Crystal record: LaLu3Ni4Sn2 (Amm2)

This crystal was built from La2Ni2Sn (P4/mbm) by replacing 75% of the La by Lu in an ordered pattern.

VASP relaxed the cell in r2SCAN, with PBE PAW potentials (Ni, Sn_d, La, Lu), a 500 eV cutoff, Gaussian smearing of 0.1 eV. A copy was also relaxed with PBEsol (VASP) and the machine-learned potential PET-OMat-S.

Computing times, on virtual CPUs of a shared Intel Xeon server
Method | k-points | One run
r2SCAN (VASP) | 4×4×8 | not given
r2SCAN (GPAW) | 4×4×8 | 32 min on 8 CPUs
PBEsol (VASP) | 4×4×8 | not given
MS0 (VASP) | 4×4×8 | not given
PET-OMat-S | n/a | under 1 s on 1 CPU
One run is the wall time to compute the 10-atom cell from scratch, at fixed geometry with those k-points, plus any analysis of its bands, orbitals and charges, which differs between methods.

The properties listed below are for a state with no moment on Ni. The density of states is a broadened average over interpolated bands, and can be 20% or more from the value at the Fermi level itself.

data_LaLu3Ni4Sn2
_symmetry_space_group_name_H-M 'Amm2'
_symmetry_Int_Tables_number 38
_cell_length_a 3.618
_cell_length_b 10.488
_cell_length_c 10.258
_cell_angle_alpha 90
_cell_angle_beta 90
_cell_angle_gamma 90
loop_
_atom_site_label
_atom_site_fract_x
_atom_site_fract_y
_atom_site_fract_z
Ni1 0.5 0.3768 0.4963
Ni2 0.5 0 0.6209
Ni3 0.5 0 0.3853
Sn1 0.5 0.2619 0.2488
Lu1 0 0.3274 0
Lu2 0 0 0.8257
La1 0 0 0.1777

At 0 K, PET-OMat-S finds no imaginary vibration in a supercell of 20 atoms. Its r2SCAN energy of mixing from La2Ni2Sn and Lu2Ni2Sn in the P4/mbm structure is +21 meV/atom.

Formation energy (eV/atom): r2SCAN gives −0.563, PBEsol gives −0.587, PET-OMat-S gives −0.590
Volume per atom (Å³): r2SCAN gives 19.46, PBEsol gives 18.89, PET-OMat-S gives 19.62
Bulk modulus (GPa): PET-OMat-S gives 85
Density of states within 0.4 eV of E_F (states/eV per atom): r2SCAN gives 0.58, PBEsol gives 0.61

It has no band gap in r2SCAN.